Relaxed structures: Ba2NaAgCu2O4

One point defect at a time was put into Ba2NaAgCu2O4: Cu vacancy (8-fold site); Ba vacancy; Ag-on-Ba antisite. The perfect cell has 30 atoms. Its lattice was held, and the atoms relaxed.

A neutral Cu vacancy (8-fold site) in Ba2NaAgCu2O4 (P-1), 30-atom cell, spin-polarized, relaxed in PBE:
{"group": "P-1", "cell": {"a": 6.958, "b": 8.634, "c": 10.227, "alpha": 106.46, "beta": 98.08, "gamma": 100.64}, "sites": [["Ag", "1f", 0.5, 0, 0.5], ["Ag", "2i", 0.1391, 0.6405, 0.8255], ["Ba", "2i", 0.0699, 0.2103, 0.6631], ["Ba", "2i", 0.2667, 0.1138, 0.9953], ["Ba", "2i", 0.4053, 0.5562, 0.3437], ["Cu", "1e", 0.5, 0.5, 0], ["Cu", "2i", 0.1692, 0.1598, 0.3253], ["Cu", "2i", 0.3325, 0.8303, 0.6836], ["Na", "1g", 0, 0.5, 0.5], ["Na", "2i", 0.2641, 0.7593, 0.1285], ["O", "2i", 0.0774, 0.5675, 0.2134], ["O", "2i", 0.0905, 0.9737, 0.1751], ["O", "2i", 0.242, 0.3437, 0.477], ["O", "2i", 0.2768, 0.8019, 0.4988], ["O", "2i", 0.3705, 0.8513, 0.8687], ["O", "2i", 0.426, 0.317, 0.8485]]}

A neutral Ba vacancy in Ba2NaAgCu2O4 (P-1), 30-atom cell, spin-polarized, relaxed in PBE:
29
Lattice="4.7634 -0.6444 5.0313 0.8913 -8.5837 0.2606 8.0539 3.5943 -5.1778" pbc="T T T"
Ba 8.093 -3.825 -3.417
Cu 8.343 1.514 -2.65
Ag 6.546 -0.62 -2.44
Cu 4.651 -2.553 -2.327
O 7.142 1.045 -1.381
O 11.837 0.217 -1.283
O 3.018 0.898 -1.307
O 3.307 -2.809 -1.127
Ba 6.059 -5.931 -0.973
O 12.342 -4.055 -1.029
O 7.772 -3.986 -0.868
Na 12.196 -1.829 -0.279
Cu 2.766 -6.616 -0.158
Cu 10.847 1.143 -0.119
Na 4.298 -0.606 -0.043
Na 9.752 -4.588 0.144
Cu 6.851 -2.838 0.124
O 1.689 -5.627 0.876
Ba 7.755 0.35 1.045
O 5.931 -1.694 1.131
O 10.783 -6.492 1.324
O 1.511 -1.606 1.268
Ba 3.14 -3.664 1.417
O 6.578 -6.623 1.522
O 10.746 -2.922 1.484
Ag 7.336 -5.057 2.716
Ag 3.35 -8.912 2.849
Cu 5.454 -7.155 2.846
Ba 5.937 -1.896 3.703

A neutral Ag-on-Ba antisite in Ba2NaAgCu2O4 (P-1), 30-atom cell, spin-polarized, relaxed in PBE:
30
Lattice="4.7634 -0.6444 5.0313 0.8913 -8.5837 0.2606 8.0539 3.5943 -5.1778" pbc="T T T"
Ba 7.784 -3.757 -3.693
Cu 8.49 1.54 -2.617
Cu 4.645 -2.444 -2.415
Ag 6.545 -0.425 -2.443
O 12.089 -3.48 -1.264
O 3.052 0.896 -1.262
O 7.258 1.198 -1.316
O 11.941 0.327 -1.222
O 7.847 -3.868 -1.064
O 3.42 -2.83 -1.111
Ba 5.997 -5.921 -1.009
Ag 9.874 -2.992 -1.044
Na 12.653 -1.52 -0.135
Cu 10.85 1.125 -0.055
Cu 2.801 -6.66 -0.04
Na 4.309 -0.68 0.01
Cu 6.864 -2.831 0.055
Na 9.095 -5.436 0.188
O 1.697 -5.661 0.962
Ba 7.738 0.147 1.091
O 5.901 -1.819 1.191
O 1.725 -1.683 1.33
O 10.695 -6.585 1.389
O 10.657 -2.638 1.36
O 6.721 -6.591 1.483
Ba 3.324 -3.71 1.507
Cu 5.353 -6.857 2.658
Ag 3.287 -8.672 2.763
Ag 7.418 -5.064 2.77
Ba 6.043 -1.91 3.775
